Relaxed structures from a DFT study of interstitial B in GeTe (R3m)

They can include metastable forms and reference structures, such as a clean host or a free molecule. Learned potentials proposed many of the starting structures, and made any amorphous part.

A periodic cell (BGe50Te50, charge -2, atomic moments summing to 0.6 μB), relaxed in r2SCAN+rVV10:
101
Lattice="10.4285 -6.0209 -7.205 0 12.0418 -7.205 10.4285 6.0209 7.205" pbc="T T T"
Ge 10.491 3.64 -10.859
Ge 12.518 7.224 -10.791
Ge 8.384 7.274 -10.765
Te 8.419 2.446 -9.404
Te 10.454 -1.192 -9.327
Te 12.528 2.42 -9.328
Te 6.291 6.026 -9.328
Te 10.453 6.014 -9.331
Te 14.613 6.018 -9.322
Te 8.393 9.612 -9.258
Te 12.538 9.621 -9.335
Te 16.691 9.621 -9.333
Te 4.188 9.566 -9.158
Ge 6.468 1.302 -7.459
Ge 10.338 8.492 -7.301
Ge 10.424 1.185 -7.169
Ge 8.324 4.804 -7.18
Ge 12.543 4.833 -7.151
Ge 16.689 4.836 -7.151
Ge 2.104 8.427 -7.212
Ge 6.266 8.426 -7.21
Ge 4.185 12.035 -7.181
Ge 14.618 8.423 -7.148
Te 10.426 -3.608 -5.746
Te 8.29 0.003 -5.742
Te 12.523 0 -5.723
Te 6.243 3.539 -5.745
Te 10.428 3.609 -5.711
Te 14.617 3.609 -5.715
Te 4.185 7.189 -5.74
Te 8.354 7.213 -5.724
Te 12.519 7.234 -5.716
Te 16.713 7.235 -5.713
Te 2.098 10.83 -5.726
Te 6.276 10.831 -5.725
Te 10.448 10.842 -5.731
Te 18.784 10.843 -5.73
Te 14.616 10.86 -5.712
Ge 14.615 -1.267 -3.663
Ge 5.872 -0.996 -3.66
Ge 4.189 1.957 -3.684
Ge 12.526 2.355 -3.677
Ge 16.71 2.355 -3.678
Ge 10.412 6.022 -3.656
Ge 14.621 6.01 -3.749
Ge 18.819 6.026 -3.659
Ge 8.311 9.661 -3.654
Ge 12.508 9.665 -3.664
Ge 16.724 9.665 -3.662
Ge 10.417 -1.253 -3.565
Ge 2.154 6.024 -3.551
Ge 6.221 6.027 -3.55
Ge 4.184 9.624 -3.583
Ge 6.279 13.246 -3.582
Ge 10.418 13.294 -3.559
Ge 8.34 2.399 -3.541
Ge 14.618 13.264 -3.542
Te 14.62 1.121 -2.208
Te 12.509 4.793 -2.231
Te 16.727 4.793 -2.232
Te 10.386 8.466 -2.201
Te 14.617 8.462 -2.229
Te 10.453 1.183 -2.133
Te 18.779 1.181 -2.13
Te 8.349 4.828 -2.121
Te 6.275 8.445 -2.123
Te 8.35 12.033 -2.125
Te 12.515 12.047 -2.126
Te 10.411 15.633 -2.05
Te 2.049 1.237 -1.956
Te 6.327 1.238 -1.956
Te 4.188 4.864 -2.034
Ge 14.616 3.391 -0.257
Ge 12.333 7.319 -0.252
Ge 4.188 7.096 -0.095
Ge 8.463 14.514 -0.098
Ge 0.031 -0.004 -0.023
Ge 8.341 -0.002 -0.021
Ge 12.518 0.035 0.029
Ge 16.712 0.035 0.031
Ge 2.11 3.591 -0.025
Ge 6.264 3.592 -0.023
Ge 10.466 3.626 -0.014
Ge 18.767 3.625 -0.017
Ge 8.378 7.205 0.038
Ge 10.48 10.821 0.024
Ge 14.614 10.79 -0.02
Te 14.617 6.01 0.641
Te 4.187 2.406 1.477
Te 8.377 2.416 1.462
Te 12.573 2.468 1.466
Te 16.662 2.469 1.465
Te 6.282 6.02 1.485
Te 10.512 6.023 1.466
Te 8.376 9.63 1.493
Te 12.562 9.558 1.462
Te 10.448 13.234 1.478
B 14.618 6.014 2.772
Ge 12.934 5.023 3.542
Ge 8.384 4.766 3.644
Ge 10.463 8.419 3.665

A periodic cell (BGe25Te25, charge +3), relaxed in r2SCAN+rVV10:
51
Lattice="0 0 -10.8076 10.4285 6.0209 -3.6025 0 -12.0418 -3.6025" pbc="T T T"
Ge 8.213 -4.697 -14.484
Ge 10.392 -1.34 -14.478
Ge 6.293 -8.346 -14.44
Ge 4.19 -4.823 -14.327
Te 0.028 -9.526 -12.949
Te 4.253 -9.54 -12.949
Te 2.119 -5.984 -12.853
Te 6.298 -5.964 -12.884
Te 4.173 -2.362 -12.851
Te 8.358 -2.394 -12.907
Te 6.274 1.241 -12.858
Te 8.524 4.905 -12.874
Ge 4.363 0.249 -11.013
Ge 2.153 -10.708 -10.894
Ge 4.145 -7.179 -10.801
Ge 2.012 -3.553 -10.774
Ge 6.195 -3.573 -10.791
Ge 10.396 -3.541 -10.818
Ge 8.277 -0.076 -10.771
Ge 8.297 -7.228 -10.746
Te 0.016 -12.024 -9.697
Te 2.105 -8.399 -9.306
Te 6.259 -8.405 -9.26
Te 0.01 -4.845 -9.32
Te 4.191 -4.777 -9.255
Te 8.352 -4.785 -9.287
Te 6.228 -1.171 -9.3
Te 8.354 2.346 -9.258
Te 1.942 -1.127 -9.227
B 0.034 -1.279 -7.98
Ge 6.136 -5.851 -7.302
Ge 4.185 -9.586 -7.195
Ge 2.126 -6.12 -7.186
Ge 0.018 -3.169 -7.166
Ge 4.098 -2.32 -7.238
Ge 8.267 -2.348 -7.231
Ge 6.195 1.206 -7.148
Ge 10.393 1.181 -7.134
Te 2.097 -10.809 -5.668
Te 0.026 -7.246 -5.678
Te 4.245 -7.178 -5.688
Te 2.149 -3.676 -5.666
Te 6.207 -3.528 -5.729
Te 8.333 0.029 -5.66
Te 4.163 0.058 -5.665
Ge 0.015 -11.875 -3.786
Ge 8.429 2.515 -3.656
Ge 2.101 -8.351 -3.618
Ge 2.097 -1.179 -3.575
Ge 6.211 -1.172 -3.577
Te 0.01 -2.4 -2.039

A periodic cell (BGe50Te50, charge +3), relaxed in r2SCAN+rVV10:
101
Lattice="10.4285 -6.0209 -7.205 0 12.0418 -7.205 10.4285 6.0209 7.205" pbc="T T T"
B 10.432 4.745 -11.664
Ge 10.43 2.852 -10.873
Ge 8.237 7.321 -10.929
Ge 12.632 7.319 -10.924
Te 10.431 6.069 -9.781
Te 10.434 -1.179 -9.406
Te 8.283 2.364 -9.421
Te 12.575 2.361 -9.422
Te 6.269 6.088 -9.396
Te 14.592 6.091 -9.391
Te 4.165 9.685 -9.369
Te 8.338 9.694 -9.385
Te 12.52 9.692 -9.385
Te 16.696 9.687 -9.366
Ge 6.254 8.38 -7.276
Ge 14.615 8.373 -7.27
Ge 10.432 1.136 -7.249
Ge 8.323 4.777 -7.249
Ge 12.55 4.774 -7.247
Ge 10.435 8.433 -7.221
Ge 8.382 12.018 -7.231
Ge 12.492 12.015 -7.222
Te 10.43 -3.513 -5.843
Te 8.344 0.04 -5.78
Te 12.515 0.039 -5.786
Te 10.43 3.642 -5.763
Te 6.261 3.661 -5.79
Te 14.599 3.653 -5.782
Te 4.174 7.284 -5.785
Te 8.331 7.279 -5.782
Te 12.526 7.275 -5.779
Te 16.688 7.278 -5.784
Te 6.282 10.915 -5.801
Te 10.428 10.86 -5.766
Te 14.584 10.912 -5.793
Te 1.904 10.943 -5.744
Te 18.955 10.94 -5.741
Ge 10.434 -1.257 -3.664
Ge 8.395 2.364 -3.656
Ge 12.479 2.359 -3.652
Ge 2.153 5.862 -3.685
Ge 10.435 5.903 -3.69
Ge 18.719 5.861 -3.675
Ge 6.274 5.974 -3.686
Ge 14.592 5.971 -3.679
Ge 4.21 9.616 -3.731
Ge 16.651 9.613 -3.729
Ge 6.239 -1.252 -3.628
Ge 14.627 -1.257 -3.628
Ge 4.179 2.356 -3.648
Ge 16.688 2.355 -3.638
Ge 8.347 9.607 -3.638
Ge 12.521 9.61 -3.638
Ge 6.266 13.211 -3.634
Ge 10.434 13.208 -3.618
Ge 14.601 13.215 -3.635
Te 2.071 1.249 -2.203
Te 10.431 1.234 -2.187
Te 18.786 1.248 -2.195
Te 4.206 4.836 -2.188
Te 8.344 4.843 -2.209
Te 12.511 4.84 -2.204
Te 16.655 4.833 -2.181
Te 6.238 8.496 -2.211
Te 10.428 8.456 -2.193
Te 14.617 8.495 -2.207
Te 8.341 12.114 -2.158
Te 12.515 12.111 -2.16
Te 10.428 15.705 -2.181
Te 6.231 1.226 -2.145
Te 14.625 1.224 -2.141
Ge 10.437 10.575 -0.151
Ge 4.389 0.102 -0.147
Ge 16.477 0.107 -0.14
Ge 2.098 3.595 -0.095
Ge 18.772 3.598 -0.091
Ge 8.343 7.125 -0.067
Ge 12.523 7.126 -0.067
Ge 6.263 10.782 -0.08
Ge 14.606 10.788 -0.084
Ge 6.316 3.589 -0.041
Ge 10.43 3.562 -0.046
Ge 14.547 3.59 -0.036
Ge 4.181 7.155 -0.035
Ge 16.687 7.161 -0.031
Ge 8.358 14.411 -0.024
Ge 12.504 14.419 -0.025
Te 8.36 2.449 1.436
Te 12.494 2.448 1.433
Te 4.209 2.48 1.382
Te 16.652 2.485 1.386
Te 10.429 6.049 1.411
Te 6.253 6.061 1.417
Te 14.604 6.065 1.42
Te 8.335 9.623 1.373
Te 12.526 9.624 1.373
Te 10.431 13.202 1.404
Ge 10.433 8.382 3.514
Ge 8.345 4.766 3.559
Ge 12.522 4.767 3.558
Ge 10.431 6.12 6.98

A periodic cell (BGe25Te25, charge +3), relaxed in r2SCAN+rVV10:
51
Lattice="0 0 -10.8076 10.4285 6.0209 -3.6025 0 -12.0418 -3.6025" pbc="T T T"
Ge 8.31 -4.862 -14.406
Ge 10.394 -1.168 -14.412
Ge 8.308 2.274 -14.428
Te 8.572 4.715 -13.069
Te 0.039 -9.463 -13.026
Te 6.272 -6.054 -12.906
Te 2.129 -6.009 -12.942
Te 4.187 -2.417 -12.926
Te 8.362 -2.428 -12.928
Te 6.253 1.18 -12.936
Ge 10.395 -3.482 -11.011
Ge 4.168 -7.232 -10.851
Ge 8.381 -7.199 -10.865
Ge 6.074 -3.502 -10.943
Ge 4.073 0.039 -10.931
Ge 2.095 -3.759 -10.816
Ge 8.262 0.004 -10.845
Ge 6.216 3.564 -10.811
Ge 10.395 3.551 -10.775
B 0.028 -1.084 -10.733
Te 1.943 -1.272 -9.488
Te 8.349 -4.739 -9.431
Te 6.183 -1.18 -9.371
Te 2.099 -8.457 -9.308
Te 0.034 -4.875 -9.272
Te 4.219 -4.826 -9.32
Te 4.188 2.411 -9.335
Te 8.346 2.39 -9.288
Ge 4.367 -9.447 -7.416
Ge 6.339 -5.994 -7.304
Ge 8.226 -2.302 -7.294
Ge 10.399 1.069 -7.293
Ge 2.109 -5.991 -7.228
Ge 4.173 -2.464 -7.199
Ge 2.053 1.181 -7.204
Ge 6.19 1.174 -7.234
Te 2.098 -10.786 -5.761
Te 4.302 -7.179 -5.772
Te 6.29 -3.61 -5.751
Te 0.027 -7.159 -5.734
Te 2.126 -3.624 -5.686
Te 0.005 -0.019 -5.671
Te 4.174 -0.022 -5.678
Te 8.363 0 -5.739
Te 6.27 3.583 -5.713
Ge 0.009 -11.193 -4.211
Ge 2.155 -8.311 -3.673
Ge 6.182 -1.205 -3.655
Ge 4.164 -4.829 -3.648
Ge 2.001 -1.178 -3.575
Te 0.013 -2.358 -1.929

A periodic cell (BGe25Te25, charge -3), relaxed in r2SCAN+rVV10:
51
Lattice="0 0 -10.8076 10.4285 6.0209 -3.6025 0 -12.0418 -3.6025" pbc="T T T"
Te 10.415 -3.637 -16.665
Ge 6.232 -8.395 -14.58
Ge 8.252 -4.891 -14.518
Te 2.138 -5.975 -13.029
Te 6.284 -6.022 -12.937
Te 4.262 -2.405 -12.894
Te 8.496 -2.422 -12.885
Te 8.39 4.816 -12.877
Te 6.476 1.154 -12.833
Ge 3.72 -7.507 -11.163
Ge 0.299 -7.458 -11.057
Ge 2.043 -10.503 -11.048
Ge 4.111 -0.134 -10.951
Ge 8.321 -0.132 -10.984
Ge 6.183 -3.653 -10.904
Ge 10.331 -3.691 -10.861
Ge 10.399 3.59 -10.862
Ge 2.078 -3.627 -10.823
B 1.996 -8.501 -10.434
Te 2.14 -1.231 -9.356
Te 4.25 2.409 -9.427
Te 0.085 -11.933 -9.279
Te 0.126 -4.869 -9.279
Te 4.171 -4.835 -9.291
Te 6.305 -1.231 -9.348
Te 8.409 2.458 -9.295
Te 8.298 -4.857 -9.157
Te 10.406 -1.178 -9.198
Te 2.171 -8.401 -8.306
Ge 10.33 -6.072 -7.371
Ge 4.105 -2.496 -7.388
Ge 8.268 -2.497 -7.37
Ge 6.269 -6.033 -7.263
Ge 10.302 1.182 -7.346
Ge 8.288 4.743 -7.297
Ge 1.94 -5.909 -7.207
Ge 6.259 1.175 -7.226
Te 6.299 -3.596 -5.668
Te 8.366 0.033 -5.748
Te 4.197 0.11 -5.684
Te 6.255 3.595 -5.688
Te 4.286 -7.172 -5.599
Te 2.164 -3.424 -5.627
Ge 2.059 -8.459 -3.785
Ge 4.209 -4.89 -3.786
Ge 1.975 -1.183 -3.775
Ge 8.251 2.366 -3.786
Ge 6.25 -1.255 -3.641
Ge 4.214 2.186 -3.615
Te 0.013 -2.387 -2.148
Te 2.117 1.151 -1.993

A periodic cell (BGe25Te25, charge -2, atomic moments summing to 0.6 μB), relaxed in r2SCAN+rVV10:
51
Lattice="0 0 -10.8076 10.4285 6.0209 -3.6025 0 -12.0418 -3.6025" pbc="T T T"
Te 8.389 -7.078 -16.455
Te 10.307 -3.449 -16.524
Ge 8.302 -4.833 -14.532
Ge 8.347 2.477 -14.371
Te 8.307 -2.328 -13.058
Te 6.308 1.14 -13.053
Te 6.278 -6.068 -12.972
Te 2.227 -6.026 -12.93
Te 10.368 -5.985 -12.917
Te 4.127 -2.437 -12.872
Ge 2.213 -3.542 -10.991
Ge 8.373 0.01 -10.984
Ge 1.908 -10.83 -10.878
Ge 4.219 -7.375 -10.893
Ge 10.318 -3.661 -10.915
Ge 6.179 -3.644 -10.898
Ge 4.116 -0.051 -10.909
Ge 6.17 3.546 -10.909
Ge 10.334 3.509 -10.857
Ge 0.051 -7.267 -10.766
Te 4.191 -4.858 -9.373
Te 8.312 -4.839 -9.363
Te 2.07 -1.175 -9.379
Te 6.193 -1.249 -9.415
Te 4.143 2.382 -9.363
Te 2.232 -8.472 -9.26
Te 10.385 -1.187 -9.308
Te 8.34 2.356 -9.312
Te 0.061 -4.784 -9.164
Ge 4.041 -2.488 -7.447
Ge 6.19 -6.161 -7.268
Ge 1.952 -6.055 -7.254
Ge 10.332 -5.913 -7.285
Ge 8.315 4.777 -7.226
Ge 7.897 -2.238 -7.066
Ge 6.152 0.763 -7.038
B 7.294 -0.587 -5.891
Te 2.059 -10.801 -5.762
Te 6.071 -3.781 -5.802
Te 2.098 -3.614 -5.769
Te 3.919 -0.09 -5.785
Te 4.18 -7.293 -5.712
Te 6.34 3.417 -5.716
Te 9.102 0.431 -5.361
Ge 6.315 -1.129 -4.094
Ge 0.192 -4.729 -3.837
Ge 4.136 2.384 -3.721
Ge 2.047 -8.44 -3.624
Ge 4.19 -4.852 -3.636
Ge 2.064 -1.175 -3.616
Te 0.063 -2.297 -2.113

A periodic cell (BGe25Te25, atomic moments summing to 0.7 μB), relaxed in r2SCAN+rVV10:
51
Lattice="0 0 -10.8076 10.4285 6.0209 -3.6025 0 -12.0418 -3.6025" pbc="T T T"
Ge 8.263 -4.88 -14.435
B 4.108 -9.668 -14.128
Te 6.385 1.238 -13.059
Te 0.164 -9.658 -12.984
Te 2.22 -6.104 -12.965
Te 4.243 -2.401 -13.008
Te 8.401 -2.392 -12.952
Te 8.415 4.832 -12.969
Te 6.28 -6.068 -12.909
Ge 5.858 3.383 -11.247
Ge 3.977 0.268 -11.054
Ge 6.245 -3.676 -10.967
Ge 10.326 -3.581 -10.992
Ge 0.014 -7.248 -10.871
Ge 2.093 -3.619 -10.929
Ge 8.309 -0.003 -10.855
Ge 4.066 -7.059 -10.822
Ge 10.351 3.555 -10.83
Te 0.122 -4.772 -9.366
Te 8.396 -4.768 -9.367
Te 2.17 -1.086 -9.397
Te 2.116 -8.396 -9.263
Te 4.27 -4.678 -9.277
Te 6.293 -1.096 -9.342
Te 8.338 2.412 -9.306
Te 10.378 5.968 -9.252
Te 4.237 2.429 -8.419
Ge 6.314 -6.05 -7.396
Ge 2.011 -6.041 -7.391
Ge 8.313 -2.408 -7.358
Ge 10.364 1.21 -7.378
Ge 4.165 -2.406 -7.282
Ge 1.979 1.143 -7.301
Ge 8.361 4.816 -7.325
Ge 6.367 1.027 -7.188
Te 4.291 -7.168 -5.866
Te 0.08 -7.203 -5.8
Te 2.153 -3.609 -5.751
Te 6.367 -3.569 -5.774
Te 4.238 -0.027 -5.655
Te 8.527 -0.025 -5.681
Te 6.389 3.663 -5.662
Ge 2.206 -8.711 -3.793
Ge 2.071 -1.318 -3.775
Ge 6.199 -1.271 -3.782
Ge 4.209 2.412 -3.774
Ge 8.343 2.452 -3.798
Ge 4.167 -4.868 -3.659
Ge 10.381 5.976 -3.716
Te 2.109 1.192 -2.292
Te 0.093 -2.428 -2.153

A periodic cell (BGe25Te25, charge -1, atomic moments summing to 1.2 μB), relaxed in r2SCAN+rVV10:
51
Lattice="0 0 -10.8076 10.4285 6.0209 -3.6025 0 -12.0418 -3.6025" pbc="T T T"
Te 8.378 -7.134 -16.516
Te 10.414 -3.6 -16.531
Ge 4.567 -4.603 -14.462
Ge 7.985 -4.635 -14.394
Ge 6.245 -1.624 -14.397
Te 6.319 1.274 -12.859
Te 6.25 -6.073 -12.766
Te 2.079 -6.044 -12.813
Te 4.138 -2.41 -12.766
Te 8.449 -2.361 -12.762
Ge 0.153 -7.153 -10.95
Ge 6.293 -3.608 -10.952
Ge 4.139 -7.234 -10.903
Ge 2.075 -3.661 -10.903
Ge 4.151 0.005 -10.883
Ge 8.38 0.016 -10.919
Ge 6.266 3.514 -10.921
Te 4.172 -4.834 -9.395
Te 8.424 -4.794 -9.39
Te 6.335 -1.171 -9.389
Te 2.042 -1.15 -9.403
Te 4.209 2.423 -9.358
Te 2.133 -8.439 -9.298
Te 0.03 -4.798 -9.297
Te 8.428 2.433 -9.299
Ge 8.559 -2.303 -7.544
Ge 6.287 -6.273 -7.41
Ge 2.17 -5.99 -7.36
Ge 3.985 -2.282 -7.411
Ge 0.044 -9.63 -7.319
Ge 10.373 -5.974 -7.297
Ge 6.281 1.111 -7.298
Ge 8.351 4.775 -7.281
Ge 4.202 -9.6 -7.203
Ge 0.057 -2.421 -7.203
Ge 2.097 1.139 -7.207
Ge 10.403 1.15 -7.201
Te 6.298 -3.608 -6.54
Te 0.123 -7.171 -5.806
Te 6.3 3.524 -5.8
Te 4.261 -7.152 -5.72
Te 2.208 -3.596 -5.723
Te 0.107 -0.006 -5.656
Te 4.277 -0.039 -5.709
Te 8.36 -0.048 -5.725
B 6.297 -3.604 -4.405
Ge 2.017 -1.174 -3.718
Ge 2.04 -8.45 -3.599
Ge 8.306 2.431 -3.601
Te 0.041 -2.408 -2.153
Te 2.159 1.239 -2.096

A periodic cell (BGe25Te25, charge +3), relaxed in HSE06:
51
Lattice="0 0 -10.8076 10.4285 6.0209 -3.6025 0 -12.0418 -3.6025" pbc="T T T"
Ge 8.315 -4.88 -14.658
Ge 10.416 -1.215 -14.618
Ge 2.096 -8.471 -14.393
Te 6.25 -6.069 -12.982
Te 8.533 -2.528 -12.983
Te 4.201 -2.42 -12.999
Te 6.237 1.154 -13.003
Te 0.008 -9.676 -12.923
Te 2.101 -6.041 -12.925
Te 8.319 4.774 -12.933
Ge 4.419 -7.131 -11.109
Ge 10.374 3.372 -11.028
Ge 2.084 -3.663 -10.86
Ge 6.25 -3.626 -10.898
Ge 8.313 -0.092 -10.908
Ge 6.25 3.526 -10.887
Ge 4.204 -0.105 -10.806
Te 0.027 -11.886 -9.382
Te 1.911 -8.574 -9.359
Te 0.023 -4.829 -9.366
Te 4.228 -4.848 -9.399
Te 6.315 -1.251 -9.352
Te 8.388 2.366 -9.396
Te 2.126 -1.242 -9.327
Te 4.203 2.356 -9.32
Te 8.349 -4.864 -9.241
B 0.023 -9.662 -8.722
Ge 2.103 1.139 -7.413
Ge 2.078 -6.108 -7.289
Ge 4.093 -2.495 -7.299
Ge 6.249 1.164 -7.256
Ge 8.364 4.745 -7.301
Ge 6.163 -6.123 -7.23
Ge 8.28 -2.486 -7.208
Ge 10.394 1.219 -7.199
Ge 0.021 -9.667 -6.661
Te 2.071 -3.68 -5.796
Te 4.214 -0.039 -5.767
Te 6.297 3.604 -5.795
Te 4.161 -7.275 -5.735
Te 0.026 -7.193 -5.691
Te 6.245 -3.684 -5.732
Te 8.368 -0.014 -5.726
Ge 6.057 -1.195 -3.833
Ge 4.129 -4.846 -3.684
Ge 2.038 -1.262 -3.705
Ge 8.272 2.318 -3.7
Ge 4.13 2.375 -3.687
Ge 10.369 5.939 -3.603
Te 0.026 -2.4 -2.148
Te 2.16 1.136 -2.094

A periodic cell (BGe25Te25, charge +2, net moment 1 μB), relaxed in HSE06:
51
Lattice="0 0 -10.8076 10.4285 6.0209 -3.6025 0 -12.0418 -3.6025" pbc="T T T"
Ge 8.201 -4.946 -14.595
Ge 2.11 -8.463 -14.409
Te 8.534 -2.534 -13.005
Te 4.204 -2.416 -13.011
Te 6.241 1.166 -13.012
Te 0.024 -9.665 -12.927
Te 6.205 -6.097 -12.945
Te 2.123 -6.039 -12.94
Te 8.328 4.779 -12.947
B 10.418 -3.663 -12.321
Ge 0.029 -7.244 -11.006
Ge 4.24 -7.23 -10.99
Ge 10.385 3.39 -11.016
Ge 6.244 -3.64 -10.894
Ge 8.321 -0.1 -10.919
Ge 6.252 3.561 -10.902
Ge 2.09 -3.654 -10.849
Ge 4.213 -0.078 -10.806
Ge 10.418 -3.663 -10.278
Te 0.027 -11.882 -9.401
Te 1.912 -8.574 -9.364
Te 0.028 -4.816 -9.361
Te 4.219 -4.844 -9.392
Te 6.316 -1.256 -9.364
Te 8.388 2.37 -9.409
Te 2.14 -1.233 -9.345
Te 4.217 2.382 -9.335
Te 8.323 -4.875 -9.202
Ge 2.121 1.171 -7.405
Ge 2.094 -6.101 -7.291
Ge 4.108 -2.497 -7.312
Ge 8.351 4.747 -7.293
Ge 6.196 -6.101 -7.239
Ge 8.3 -2.498 -7.222
Ge 6.265 1.158 -7.246
Ge 10.421 1.213 -7.205
Te 2.084 -3.675 -5.807
Te 4.225 -0.044 -5.761
Te 6.295 3.598 -5.789
Te 4.18 -7.267 -5.733
Te 0.026 -7.202 -5.699
Te 6.256 -3.673 -5.74
Te 8.388 -0.009 -5.744
Ge 6.082 -1.195 -3.815
Ge 4.163 -4.865 -3.697
Ge 2.029 -1.244 -3.714
Ge 8.275 2.328 -3.71
Ge 4.144 2.385 -3.689
Ge 10.371 5.96 -3.619
Te 0.024 -2.4 -2.158
Te 2.156 1.146 -2.099

A periodic cell (BGe25Te25, charge +1), relaxed in HSE06:
51
Lattice="0 0 -10.8076 10.4285 6.0209 -3.6025 0 -12.0418 -3.6025" pbc="T T T"
Te 10.411 -3.62 -16.585
Ge 10.302 -1.182 -14.508
Ge 8.276 -4.809 -14.434
Te 10.404 -6.015 -12.973
Te 4.189 -2.367 -12.954
Te 2.107 -6.024 -12.943
Te 6.255 -6.003 -12.932
Te 8.306 -2.352 -12.935
Te 10.347 1.196 -12.947
Te 8.306 4.749 -12.946
Te 4.119 -9.624 -12.816
B 6.282 1.235 -11.646
Ge 4.142 -7.239 -10.865
Ge 8.306 -7.209 -10.884
Ge 6.233 -3.719 -10.897
Ge 1.998 -3.639 -10.789
Ge 10.425 -3.633 -10.834
Ge 4.561 0.229 -10.816
Ge 8.027 0.176 -10.717
Ge 6.249 3.257 -10.708
Te 2.027 -8.403 -9.443
Te 4.161 -4.836 -9.378
Te 8.357 -4.806 -9.34
Te 2.008 -1.248 -9.275
Te 6.238 -1.252 -9.215
Te 8.4 2.433 -9.178
Ge 3.877 -9.52 -7.391
Ge 0.118 -2.346 -7.381
Ge 6.221 -6.144 -7.301
Ge 4.099 -2.442 -7.275
Ge 8.317 -2.428 -7.258
Ge 2.023 1.163 -7.27
Ge 6.255 1.207 -7.322
Ge 2.053 -6.084 -7.228
Te 6.243 -3.682 -5.837
Te 2.083 -3.647 -5.769
Te 4.147 -0.018 -5.817
Te 8.367 0.018 -5.787
Te 6.282 3.621 -5.785
Te 4.206 -7.281 -5.727
Te 0.016 -7.232 -5.72
Ge 8.549 2.534 -3.912
Ge 6.207 -1.516 -3.793
Ge 1.976 -8.396 -3.699
Ge 0.002 -4.855 -3.677
Ge 2.146 -1.177 -3.729
Ge 4.146 -4.808 -3.628
Ge 10.364 5.958 -3.588
Te 6.269 1.212 -2.946
Te 0.067 -2.369 -2.233
Te 2.131 1.185 -2.148

A periodic cell (BGe25Te25, net moment 1 μB), relaxed in HSE06:
51
Lattice="0 0 -10.8076 10.4285 6.0209 -3.6025 0 -12.0418 -3.6025" pbc="T T T"
Te 8.314 -7.2 -16.524
Te 10.338 -3.666 -16.53
Ge 4.528 -4.649 -14.476
Ge 1.983 -8.509 -14.372
Ge 7.991 -4.625 -14.306
Ge 6.279 -1.663 -14.305
Te 2.004 -6.107 -12.86
Te 6.255 1.199 -12.89
Te 10.395 1.171 -12.932
Te 6.204 -6.103 -12.793
Te 4.11 -2.47 -12.791
Te 8.411 -2.405 -12.746
Ge 0.124 -7.195 -10.963
Ge 4.111 -7.287 -10.885
Ge 2.036 -3.693 -10.881
Ge 6.244 -3.657 -10.916
Ge 4.137 -0.057 -10.864
Ge 8.329 0.001 -10.873
Ge 6.226 3.479 -10.881
Te 4.128 -4.885 -9.398
Te 8.375 -4.847 -9.381
Te 2.003 -1.225 -9.423
Te 6.28 -1.22 -9.38
Te 4.156 2.352 -9.362
Te 2.081 -8.494 -9.333
Te 8.355 2.384 -9.326
Ge 8.523 -2.342 -7.505
Ge 6.229 -6.36 -7.401
Ge 3.898 -2.324 -7.401
Ge 0.029 -9.701 -7.274
Ge 2.132 -6.031 -7.33
Ge 10.304 -6.038 -7.289
Ge 6.219 1.05 -7.29
Ge 8.309 4.756 -7.262
Ge 0 -2.465 -7.215
Ge 2.056 1.105 -7.181
Ge 10.343 1.1 -7.168
Te 6.248 -3.658 -6.541
Te 0.065 -7.223 -5.821
Te 4.195 -7.22 -5.754
Te 2.132 -3.656 -5.757
Te 6.227 3.496 -5.822
Te 10.407 3.571 -5.76
Te 0.026 -0.06 -5.685
Te 4.217 -0.095 -5.72
Te 8.288 -0.111 -5.723
B 6.276 -3.637 -4.426
Ge 1.99 -1.224 -3.68
Ge 4.155 2.379 -3.613
Ge 8.272 2.378 -3.584
Te 2.104 1.164 -2.119

A periodic cell (BGe25Te25, charge -1, net moment 2 μB), relaxed in HSE06:
51
Lattice="0 0 -10.8076 10.4285 6.0209 -3.6025 0 -12.0418 -3.6025" pbc="T T T"
Te 10.37 -3.534 -16.619
Te 8.36 -7.181 -16.51
Ge 6.279 -8.393 -14.514
Ge 8.387 -4.803 -14.399
Te 4.234 -9.58 -12.996
Te 2.108 -5.99 -12.968
Te 6.324 -5.975 -12.911
Te 8.442 -2.393 -12.858
Te 4.154 -2.432 -12.774
Te 6.351 1.272 -12.767
Ge 1.884 -10.683 -11.012
Ge 4.186 -7.296 -10.9
Ge 2.038 -3.594 -10.893
Ge 6.251 -3.629 -10.877
Ge 10.346 -3.55 -10.918
Ge 4.193 0.029 -10.949
Ge 8.372 0.021 -10.908
Ge 0.005 -7.272 -10.8
Te 4.196 -4.887 -9.414
Te 8.37 -4.792 -9.366
Te 2.073 -1.191 -9.394
Te 6.32 -1.15 -9.391
Te 8.447 2.483 -9.421
Te 2.182 -8.441 -9.324
Te 0.029 -4.801 -9.305
Ge 6.458 1.337 -7.532
Ge 4.188 -2.636 -7.411
Ge 0.071 -2.353 -7.347
Ge 8.275 -2.339 -7.294
Ge 2.104 -5.966 -7.195
Ge 6.208 -5.975 -7.196
Ge 10.372 1.213 -7.195
Ge 8.304 4.784 -7.198
Te 4.196 0.031 -6.538
Te 0.06 -7.162 -5.702
Te 4.218 -7.118 -5.654
Te 2.164 -3.523 -5.735
Te 6.272 -3.502 -5.719
Te 0.103 0.044 -5.734
Te 8.314 0.038 -5.736
Te 6.257 3.595 -5.736
Te 2.039 -10.819 -5.569
Te 10.397 3.614 -5.608
B 4.199 0.031 -4.406
Ge 2.056 -8.404 -3.672
Ge 4.167 -4.893 -3.711
Ge 8.483 2.507 -3.741
Ge 10.406 5.993 -3.688
Ge 2.47 -0.967 -3.643
Ge 5.886 -1 -3.579
Ge 4.152 2.006 -3.577
